Orthorhombic InAlSe2 from first principles

InAlSe2 was derived from InAlS2 (I4/mcm) by relaxing it anew from a structure of space group Pnma, then replacing S by Se.

We optimised the atoms and lattice with plane-wave r2SCAN+rVV10 in VASP, keeping the symmetry. We then ran the hybrid HSE06 (VASP) on the result. For comparison we relaxed it with rev-vdW-DF2 (VASP).

Computing times, on virtual CPUs of a shared AMD EPYC server
Method | k-points | One run
r2SCAN+rVV10 (VASP) | 3×7×2 | 3.4 min on 8 CPUs
rev-vdW-DF2 (VASP) | 3×7×2 | 2 min on 12 CPUs
LAK (VASP) | 3×7×2 | 14 min on 2 CPUs
mTASK (VASP) | 3×7×2 | 36 min on 2 CPUs
HSE12 (VASP) | 2×4×1 | 4.2 min on 12 CPUs
HSE06 (VASP) | 2×5×2 | 18 min on 16 CPUs
One run is the wall time to compute the 16-atom cell from scratch, at fixed geometry with those k-points, plus any analysis of its bands, orbitals and charges, which differs between methods. Semilocal runs correct the energies, forces and stresses of HSE06 (VASP) for a coarse k-mesh, and a single run's time leaves them out.

The HSE06 k-mesh is coarse, which can put its gap about 0.05 eV off.

The crystal is orthorhombic (Pnma). Its primitive cell in fractional coordinates:
a, b, c = 8.114, 3.851, 13.865 Å; α, β, γ = 90°, 90°, 90°
Al 0.4998 0.25 0.0943
Al 0.5002 0.75 0.9057
Al 0.0002 0.75 0.5943
Al 0.9998 0.25 0.4057
Se 0.6345 0.25 0.2399
Se 0.3655 0.75 0.7601
Se 0.8655 0.75 0.7399
Se 0.1345 0.25 0.2601
Se 0.6722 0.25 0.9475
Se 0.3278 0.75 0.0525
Se 0.8278 0.75 0.4475
Se 0.1722 0.25 0.5525
In 0.5746 0.25 0.6473
In 0.4254 0.75 0.3527
In 0.9254 0.75 0.1473
In 0.0746 0.25 0.8527

Property | Method and value
Band gap (eV) | r2SCAN+rVV10 gives 1.23, HSE06 gives 1.44, rev-vdW-DF2 gives 1.04
Formation energy (eV/atom) | r2SCAN+rVV10 gives −0.720, rev-vdW-DF2 gives −0.637
Volume per atom (Å³) | r2SCAN+rVV10 gives 27.08, rev-vdW-DF2 gives 27.26
Harmonic-mean electron mass (m_e) | r2SCAN+rVV10 gives 0.293, HSE06 gives 0.279, rev-vdW-DF2 gives 0.288

In r2SCAN+rVV10 the gap is indirect; the valence edge is mainly In s and Se p; the conduction edge is mainly In p. mTASK in the program VASP disagrees on the band gap, giving 2.18 eV.